Triclinic Ti13Ni2 from first principles

The starting structure is a calculated one from the Alexandria database (agm003285613).

Our DFT code relaxed the cell in r2SCAN, with our DFT code's soft PAW datasets, plane waves to 500 eV, Gaussian smearing of 0.1 eV. That geometry also served for the hybrid HSE06 (our DFT code). A copy was also relaxed with PBEsol (our DFT code).

Computing times, on virtual CPUs of a shared AMD EPYC server
Method | k-points | One run
r2SCAN (our DFT code) | 6×5×5 | 93 s on 4 CPUs
r2SCAN (VASP) | 6×5×5 | not given
PBEsol (our DFT code) | 6×5×5 | 2.1 min on 1 CPU
r2SCAN+rVV10 (our DFT code) | 6×5×5 | 89 s on 2 CPUs
HSE06 (our DFT code) | 6×5×5 | 3.4 min on 8 CPUs
HISS (our DFT code) | 6×5×5 | 3.7 min on 8 CPUs
One run is the wall time to compute the 15-atom cell from scratch, at fixed geometry with those k-points, plus any analysis of its bands, orbitals and charges, which differs between methods.

The properties listed below are for a state with no moment on Ni. HSE06 tends to make a metal's bands too wide and its moments too large, so a GGA is often nearer to measurement. The density of states is a broadened average over interpolated bands, and can be 20% or more from the value at the Fermi level itself.

Formation energy (eV/atom): r2SCAN gives −0.086, PBEsol gives −0.094
Volume per atom (Å³): r2SCAN gives 16.17, PBEsol gives 15.66
Bulk modulus (GPa): PBEsol gives 125
Density of states within 0.4 eV of E_F (states/eV per atom): r2SCAN gives 1.17, HSE06 gives 0.74, PBEsol gives 1.32
Shear modulus (GPa): PBEsol gives 39
Debye temperature from elasticity (K): PBEsol gives 365

It has no band gap in r2SCAN, and the states at the Fermi level are mainly Ti d. It has none in HSE06 or HISS either.

At 0 K, PBEsol finds no imaginary vibration at the zone centre.

Triclinic, P-1 (No. 2), with a = 5.369 Å, b = 7.058 Å, c = 7.111 Å, α = 66.0°, β = 80.4°, γ = 83.9°
Ti 1a (0, 0, 0), 2i (0.112, 0.474, 0.717), 2i (0.192, 0.240, 0.150), 2i (0.746, 0.055, 0.411), 2i (0.699, 0.343, 0.025), 2i (0.403, 0.394, 0.390), 2i (0.502, 0.142, 0.791)
Ni 2i (0.059, 0.784, 0.383)